Relaxed structures: Hf2Zr3N5

A uniaxial stress strained Hf2Zr3N5 along [010]. Positive strain is tensile. Indices refer to the conventional cell of the ordered crystal (C2/m). On the cubic axes of the simpler crystal in which Zr and Hf aren't told apart, [010] is of the type <110>. The atoms and the rest of the lattice relaxed, so that the only stress is the imposed one.

Hf2Zr3N5 (R-3m), relaxed in PBE:
{"group": "R-3m", "cell": {"a": 3.236, "c": 39.638}, "sites": [["Hf", "6c", 0, 0, 0.2], ["N", "3b", 0, 0, 0.5], ["N", "6c", 0, 0, 0.1016], ["N", "6c", 0, 0, 0.2999], ["Zr", "3a", 0, 0, 0], ["Zr", "6c", 0, 0, 0.4003]]}

Hf2Zr3N5 (R-3m), -0.5% uniaxial strain along [010], relaxed in PBE:
{"group": "C2/m", "cell": {"a": 5.609, "b": 3.22, "c": 13.361, "beta": 97.92}, "sites": [["Hf", "4i", 0.1999, 0, 0.6], ["N", "2d", 0, 0.5, 0.5], ["N", "4i", 0.1016, 0, 0.3047], ["N", "4i", 0.2001, 0.5, 0.1004], ["Zr", "2a", 0, 0, 0], ["Zr", "4i", 0.0998, 0.5, 0.7992]]}

Hf2Zr3N5 (R-3m), +0.5% uniaxial strain along [010], relaxed in PBE:
{"group": "C2/m", "cell": {"a": 5.597, "b": 3.253, "c": 13.325, "beta": 98.08}, "sites": [["Hf", "4i", 0.2, 0, 0.6001], ["N", "2d", 0, 0.5, 0.5], ["N", "4i", 0.1015, 0, 0.3046], ["N", "4i", 0.2001, 0.5, 0.1004], ["Zr", "2a", 0, 0, 0], ["Zr", "4i", 0.0998, 0.5, 0.7992]]}

Hf2Zr3N5 (R-3m), +1% uniaxial strain along [010], relaxed in PBE:
{"group": "C2/m", "cell": {"a": 5.592, "b": 3.269, "c": 13.307, "beta": 98.16}, "sites": [["Hf", "4i", 0.2001, 0, 0.6001], ["N", "2d", 0, 0.5, 0.5], ["N", "4i", 0.1015, 0, 0.3046], ["N", "4i", 0.2001, 0.5, 0.1004], ["Zr", "2a", 0, 0, 0], ["Zr", "4i", 0.0998, 0.5, 0.7992]]}

Hf2Zr3N5 (R-3m), +1% uniaxial strain along [010], other dimensions held, relaxed in PBE:
{"group": "C2/m", "cell": {"a": 5.603, "b": 3.269, "c": 13.344, "beta": 98.0}, "sites": [["Hf", "4i", 0.2001, 0, 0.6001], ["N", "2d", 0, 0.5, 0.5], ["N", "4i", 0.1015, 0, 0.3047], ["N", "4i", 0.2001, 0.5, 0.1004], ["Zr", "2a", 0, 0, 0], ["Zr", "4i", 0.0998, 0.5, 0.7993]]}
